Computed properties of InBiS2 (C2/c)

The starting structure is a calculated one from the Alexandria database (agm003137690).

How was it computed?
Structure relaxed by r2SCAN in the program VASP. Relaxed separately: PBEsol (VASP) and the machine-learned potential MACE-MPA-0.

Computing times, on virtual CPUs of a shared Intel Xeon server
Method | k-points | One run
r2SCAN (VASP) | 10×6×10 | not given
r2SCAN (GPAW) | 10×6×10 | 17 min on 8 CPUs
PBEsol (VASP) | 10×6×10 | not given
mBEEF (VASP) | 10×6×10 | not given
HSE06 (VASP) | 8×6×8 | not given
MACE-MPA-0 | n/a | under 1 s on 1 CPU
One run is the wall time to compute the 8-atom cell from scratch, at fixed geometry with those k-points, plus any analysis of its bands, orbitals and charges, which differs between methods. HSE06 (VASP) takes its exact exchange from every second k-point along each axis.

A machine-learned potential finds that this structure, once disturbed, distorts and gains at least 36 meV per atom. The formation energy's elemental references include the S8 molecule. The density of states is a broadened average over interpolated bands, and can be 20% or more from the value at the Fermi level itself.

Where are the atoms?
Monoclinic, C2/c (No. 15), with a = 17.136 Å, b = 3.657 Å, c = 6.702 Å, β = 105.0°
S 8f (0.3382, 0.270, 0.389)
In 4c (1/4, 1/4, 0)
Bi 4a (0, 0, 0)

What does the calculation predict?
Property | r2SCAN | PBEsol | MACE-MPA-0
Formation energy (eV/atom) | −0.517 | −0.412 | −0.361
Volume per atom (Å³) | 25.35 | 24.71 | 25.95
Bulk modulus (GPa) | n/a | n/a | 61
Density of states at E_F (states/eV per atom) | 0.15 | 0.16 | n/a

It has no band gap in r2SCAN, and the states at the Fermi level are mainly Bi p. It has none in HSE06 either.

What is known of its stability?
At 0 K, MACE-MPA-0 finds it unstable, with imaginary vibration at the zone centre (down to 60i cm⁻¹).